Relaxed structures: ScZnInO4

In ScZnInO4, a fraction x of the In atoms was replaced by Al. Every composition used one cell of 14 atoms with 2 of these sites, and the atoms and the lattice relaxed.

ScZnAlO4 (Cm), relaxed in PBEsol (Quantum ESPRESSO):
{"group": "Cm", "cell": {"a": 5.62, "b": 3.245, "c": 8.865, "beta": 102.19}, "sites": [["Al", "2a", 0.4977, 0.5, 0.9933], ["O", "2a", 0.1335, 0, 0.4003], ["O", "2a", 0.1985, 0.5, 0.0955], ["O", "2a", 0.2976, 0, 0.8929], ["O", "2a", 0.3841, 0.5, 0.6524], ["Sc", "2a", 0.2149, 0, 0.6448], ["Zn", "2a", 0.2737, 0.5, 0.3209]]}
